Relaxed structures: Al4As3Sb

In Al4As3Sb, a fraction x of the Sb atoms was replaced by P. Every composition used one cell of 24 atoms with 3 of these sites, and the atoms and the lattice relaxed.

Al4As3Sb (Pm), relaxed in PBE:
{"group": "Pm", "cell": {"a": 4.136, "b": 8.288, "c": 5.842, "beta": 90.02}, "sites": [["Al", "1a", 0.5, 0, 0.4917], ["Al", "1b", 0.5, 0.5, 0.5282], ["Al", "2c", 0.0001, 0.2358, 0.9908], ["As", "1a", 0, 0, 0.2504], ["As", "2c", 0.5, 0.2414, 0.7497], ["Sb", "1b", 0.9999, 0.5, 0.2489]]}

Al4As3P (Pm), relaxed in PBE:
{"group": "Pm", "cell": {"a": 4.009, "b": 8.027, "c": 5.667, "beta": 90.02}, "sites": [["Al", "1a", 0.5, 0, 0.5041], ["Al", "1b", 0.5, 0.5, 0.4874], ["Al", "2c", 0, 0.2569, 0.0045], ["As", "1a", 0, 0, 0.2495], ["As", "2c", 0.5, 0.254, 0.7499], ["P", "1b", 0, 0.5, 0.2503]]}
